Relaxed structures: In2AlSbAs2

One point defect at a time was put into strained In2AlSbAs2: Al vacancy; Al-on-Sb antisite. The perfect cell has 30 atoms. Its lattice was held, and the atoms relaxed.

In2AlSbAs2 (I-4m2), under -3% of biaxial strain in the (001) plane (on the ordered crystal's own axes), relaxed in PBE (GPAW):
{"group": "I-4m2", "cell": {"a": 4.241, "c": 19.006}, "sites": [["Al", "2d", 0, 0.5, 0.75], ["As", "4e", 0, 0, 0.1791], ["In", "4f", 0, 0.5, 0.095], ["Sb", "2b", 0, 0, 0.5]]}

A neutral Al vacancy in In2AlSbAs2 (I-4m2), under -3% of biaxial strain in the (001) plane (on the ordered crystal's own axes), 30-atom cell, spin-polarized, relaxed in PBE (GPAW):
{"group": "I-4", "cell": {"a": 9.482, "c": 19.006}, "sites": [["Al", "8g", 0.1007, 0.1986, 0.2468], ["As", "4e", 0, 0, 0.3201], ["As", "8g", 0.0948, 0.6871, 0.8096], ["As", "8g", 0.1019, 0.6975, 0.1789], ["In", "4f", 0, 0.5, 0.0941], ["In", "8g", 0.0894, 0.2026, 0.8975], ["In", "8g", 0.1051, 0.2073, 0.6016], ["Sb", "2a", 0, 0, 0], ["Sb", "8g", 0.1027, 0.7023, 0.5025]]}

A neutral Al-on-Sb antisite in In2AlSbAs2 (I-4m2), under -3% of biaxial strain in the (001) plane (on the ordered crystal's own axes), 30-atom cell, relaxed in PBE (GPAW):
{"group": "I-4", "cell": {"a": 9.482, "c": 19.006}, "sites": [["Al", "2a", 0, 0, 0], ["Al", "2c", 0, 0.5, 0.25], ["Al", "8g", 0.1011, 0.7022, 0.5006], ["As", "4f", 0, 0.5, 0.571], ["As", "8g", 0.098, 0.199, 0.4291], ["As", "8g", 0.101, 0.1991, 0.0697], ["In", "4e", 0, 0, 0.3433], ["In", "8g", 0.0894, 0.6798, 0.1524], ["In", "8g", 0.0941, 0.7037, 0.8446], ["Sb", "8g", 0.1154, 0.1974, 0.7513]]}
